Relaxed structures: Y6NiBr10

In Y6NiBr10, one Br atom in 20 (site 4 of 5) was replaced by Se or Te. All runs used one cell of 34 atoms, in which the atoms and the lattice relaxed.

Y6NiBr10 (P-1), relaxed in HSE06:
{"group": "P-1", "cell": {"a": 7.303, "b": 9.095, "c": 9.136, "alpha": 107.51, "beta": 96.62, "gamma": 104.63}, "sites": [["Br", "2i", 0.0876, 0.3737, 0.8264], ["Br", "2i", 0.2301, 0.7489, 0.6574], ["Br", "2i", 0.2472, 0.0814, 0.4587], ["Br", "2i", 0.3406, 0.449, 0.2728], ["Br", "2i", 0.4547, 0.8198, 0.0874], ["Ni", "1a", 0, 0, 0], ["Y", "2i", 0.0357, 0.7082, 0.9098], ["Y", "2i", 0.124, 0.0471, 0.7573], ["Y", "2i", 0.3494, 0.1293, 0.1734]]}

Y6NiBr10 (P-1), relaxed in PBEsol:
{"group": "P-1", "cell": {"a": 7.141, "b": 8.937, "c": 8.967, "alpha": 107.9, "beta": 96.94, "gamma": 105.26}, "sites": [["Br", "2i", 0.0873, 0.3717, 0.8208], ["Br", "2i", 0.2168, 0.7388, 0.6473], ["Br", "2i", 0.259, 0.0844, 0.4622], ["Br", "2i", 0.3565, 0.4594, 0.2736], ["Br", "2i", 0.4518, 0.8175, 0.0887], ["Ni", "1a", 0, 0, 0], ["Y", "2i", 0.0315, 0.7023, 0.9079], ["Y", "2i", 0.1236, 0.044, 0.752], ["Y", "2i", 0.36, 0.1342, 0.1765]]}

Y6NiBr10 (P-1), relaxed in r2SCAN:
{"group": "P-1", "cell": {"a": 7.264, "b": 9.063, "c": 9.089, "alpha": 107.99, "beta": 97.0, "gamma": 105.38}, "sites": [["Br", "2i", 0.0875, 0.3722, 0.823], ["Br", "2i", 0.2171, 0.7407, 0.6492], ["Br", "2i", 0.2566, 0.0857, 0.4623], ["Br", "2i", 0.3547, 0.4581, 0.2751], ["Br", "2i", 0.4521, 0.8185, 0.0879], ["Ni", "1a", 0, 0, 0], ["Y", "2i", 0.0305, 0.7043, 0.9077], ["Y", "2i", 0.1228, 0.045, 0.7547], ["Y", "2i", 0.3566, 0.1337, 0.1767]]}

Se substituting for Br (site 4 of 5) in Y6NiBr10 (P-1), 1 in 20, spin-polarized, relaxed in HSE06:
34
Lattice="4.9228 8.8398 0.0901 3.4757 -5.5448 -8.4804 -6.2376 3.1991 -8.5132" pbc="T T T"
Y 1.105 5.263 -14.865
Se -1.69 0.696 -14.647
Br 3.296 5.652 -13.032
Br -0.038 3.997 -12.363
Br -3.651 2.143 -11.368
Br 3.723 2.13 -11.37
Br -0.069 0.159 -10.816
Y 2.137 4.443 -10.507
Br 3.351 -1.69 -10.01
Y -0.992 2.645 -9.96
Y 6.294 2.688 -9.903
Br 1.012 7.098 -9.896
Y 2.11 0.964 -9.248
Br -2.562 5.092 -9.211
Br 4.726 5.106 -9.176
Y -0.242 9.768 -9.133
Ni 1.075 3.239 -8.462
Ni 8.391 3.283 -8.39
Br -2.575 1.372 -7.752
Y 2.487 -3.177 -7.66
Br 4.751 1.394 -7.717
Y 0.042 5.514 -7.677
Br 1.066 -0.608 -7.048
Y 3.143 3.827 -6.971
Br -1.242 8.186 -6.956
Y -4.123 3.937 -6.896
Y 0.02 2.038 -6.416
Br 2.224 6.32 -6.102
Br -1.513 4.338 -5.511
Br 5.762 4.351 -5.538
Br 2.193 2.49 -4.55
Br -1.082 0.73 -3.868
Br 3.86 5.798 -2.284
Y 1.063 1.26 -1.996

Se substituting for Br (site 4 of 5) in Y6NiBr10 (P-1), 1 in 20, spin-polarized, relaxed in PBEsol:
34
Lattice="4.7463 8.5804 0.0205 3.5 -5.401 -8.2835 -6.0778 3.2051 -8.29" pbc="T T T"
Ni 2.162 6.374 -16.55
Y 1.118 5.217 -14.504
Se -1.419 0.894 -14.34
Br 3.344 5.553 -12.743
Br -0.042 3.931 -12.108
Br 3.636 2.042 -11.214
Br -3.539 2.107 -11.22
Br -0.086 0.108 -10.572
Y 2.148 4.351 -10.337
Br 3.315 -1.656 -9.822
Y -1.002 2.589 -9.769
Br 1.021 6.952 -9.755
Y 6.158 2.586 -9.732
Y 2.11 0.902 -9.063
Br -2.455 5.041 -9.028
Br 4.663 5.014 -9.005
Y -0.271 9.527 -9.036
Ni 1.08 3.186 -8.283
Br -2.499 1.36 -7.56
Br 4.649 1.327 -7.544
Y 0.051 5.469 -7.506
Y 2.518 -3.055 -7.418
Br 1.076 -0.57 -6.832
Y 3.165 3.773 -6.806
Br -1.236 8.028 -6.806
Y -3.988 3.923 -6.73
Y 0.018 2.022 -6.227
Br 2.252 6.263 -5.997
Br -1.424 4.322 -5.321
Br 5.671 4.277 -5.325
Br 2.211 2.444 -4.447
Br -1.12 0.725 -3.816
Br 3.605 5.509 -2.256
Y 1.056 1.195 -2.004

Se substituting for Br (site 4 of 5) in Y6NiBr10 (P-1), 1 in 20, spin-polarized, relaxed in r2SCAN:
34
Lattice="4.835 8.7384 0.0026 3.555 -5.4771 -8.3662 -6.1822 3.2765 -8.3937" pbc="T T T"
Y 1.152 5.327 -14.716
Se -1.514 0.867 -14.454
Br 3.373 5.701 -12.912
Br -0.035 4.023 -12.274
Br 3.7 2.119 -11.333
Br -3.64 2.183 -11.298
Br -0.077 0.148 -10.697
Y 2.164 4.452 -10.447
Br 3.414 -1.64 -9.919
Y -0.98 2.663 -9.885
Y 6.274 2.658 -9.857
Br 1.03 7.099 -9.868
Y 2.128 0.973 -9.169
Br -2.508 5.142 -9.132
Br 4.741 5.11 -9.129
Y -0.278 9.72 -9.115
Ni 8.381 3.248 -8.363
Ni 1.099 3.261 -8.389
Br -2.537 1.413 -7.648
Br 4.743 1.384 -7.65
Y 0.073 5.55 -7.61
Y 2.564 -3.086 -7.536
Br 1.103 -0.565 -6.927
Y 3.179 3.85 -6.903
Br -1.26 8.177 -6.899
Y -4.055 4.011 -6.802
Y 0.04 2.074 -6.329
Br 2.28 6.369 -6.068
Br 5.795 4.354 -5.457
Br -1.447 4.398 -5.407
Br 2.24 2.509 -4.492
Br -1.111 0.734 -3.845
Br 3.725 5.667 -2.332
Y 1.062 1.241 -1.997

Te substituting for Br (site 4 of 5) in Y6NiBr10 (P-1), 1 in 20, spin-polarized, relaxed in HSE06:
34
Lattice="4.9362 8.7907 0.1029 3.4788 -5.5228 -8.5757 -6.2534 3.1669 -8.6006" pbc="T T T"
Y 1.061 5.208 -14.96
Te -1.6 0.885 -14.767
Br 3.272 5.601 -13.15
Br -0.061 4.013 -12.426
Br -3.636 2.098 -11.472
Br 3.733 2.117 -11.462
Br -0.047 0.137 -10.922
Y 2.132 4.42 -10.589
Br 3.298 -1.747 -10.154
Y -0.987 2.605 -10.046
Y 6.313 2.68 -10.01
Br 1.006 7.071 -9.953
Y 2.124 0.933 -9.337
Br -2.556 5.036 -9.303
Br 4.738 5.084 -9.265
Y -0.258 9.766 -9.212
Ni 1.078 3.204 -8.546
Ni 8.407 3.263 -8.468
Y 2.465 -3.26 -7.79
Br -2.591 1.33 -7.839
Br 4.759 1.392 -7.824
Y 0.027 5.47 -7.75
Br 1.031 -0.655 -7.176
Y 3.143 3.798 -7.058
Y -4.124 3.837 -6.979
Br -1.23 8.17 -7.023
Y 0.031 1.985 -6.501
Br 2.2 6.27 -6.155
Br -1.514 4.265 -5.589
Br 5.739 4.331 -5.594
Br 2.216 2.434 -4.64
Br -1.053 0.698 -3.922
Br 3.852 5.75 -2.233
Y 1.111 1.253 -2.068

Te substituting for Br (site 4 of 5) in Y6NiBr10 (P-1), 1 in 20, spin-polarized, relaxed in PBEsol:
34
Lattice="4.7698 8.6065 0.0581 3.4857 -5.4359 -8.3392 -6.0987 3.1736 -8.3313" pbc="T T T"
Y 1.096 5.165 -14.563
Te -1.375 1.007 -14.326
Br 3.321 5.51 -12.795
Br -0.063 3.975 -12.111
Br 3.643 2.031 -11.239
Br -3.557 2.08 -11.246
Br -0.077 0.081 -10.606
Y 2.144 4.336 -10.363
Br 3.269 -1.697 -9.903
Y -1.003 2.557 -9.812
Y 6.169 2.575 -9.762
Br 1.027 6.941 -9.758
Y 2.116 0.878 -9.095
Br -2.464 4.998 -9.067
Br 4.659 5.005 -9.037
Y -0.271 9.515 -9.045
Ni 1.075 3.16 -8.315
Ni 8.246 3.159 -8.277
Br -2.505 1.316 -7.605
Br 4.652 1.333 -7.585
Y 2.464 -3.109 -7.504
Y 0.032 5.438 -7.53
Br 1.037 -0.61 -6.894
Y -3.999 3.834 -6.788
Y 3.155 3.756 -6.833
Br -1.205 8.023 -6.806
Y 0.017 1.984 -6.263
Br 2.226 6.233 -6.006
Br -1.444 4.265 -5.361
Br 5.662 4.264 -5.357
Br 2.207 2.417 -4.477
Br -1.102 0.697 -3.832
Br 3.627 5.529 -2.223
Y 1.061 1.202 -2.005

Te substituting for Br (site 4 of 5) in Y6NiBr10 (P-1), 1 in 20, spin-polarized, relaxed in r2SCAN:
34
Lattice="4.8624 8.708 0.0229 3.546 -5.4608 -8.4764 -6.198 3.2356 -8.4966" pbc="T T T"
Y 1.111 5.268 -14.827
Te -1.449 1.024 -14.603
Br 3.346 5.657 -13.037
Br -0.065 4.064 -12.34
Br -3.628 2.134 -11.411
Br 3.708 2.115 -11.442
Br -0.055 0.128 -10.815
Y 2.156 4.438 -10.539
Br 3.361 -1.694 -10.083
Y -0.974 2.627 -9.982
Y 6.297 2.659 -9.987
Br 1.026 7.082 -9.926
Y 2.145 0.947 -9.274
Br -2.506 5.083 -9.23
Br 4.751 5.093 -9.234
Y -0.282 9.734 -9.194
Ni 1.102 3.229 -8.484
Ni 8.399 3.238 -8.453
Br 4.757 1.396 -7.776
Y 2.527 -3.188 -7.696
Br -2.548 1.368 -7.749
Y 0.058 5.507 -7.689
Br 1.078 -0.613 -7.071
Y 3.181 3.826 -7
Br -1.231 8.168 -6.966
Y -4.058 3.894 -6.891
Y 0.057 2.019 -6.426
Br 2.255 6.319 -6.121
Br -1.447 4.32 -5.491
Br 5.775 4.345 -5.529
Br 2.27 2.455 -4.592
Br -1.079 0.698 -3.916
Br 3.737 5.636 -2.279
Y 1.108 1.241 -2.079
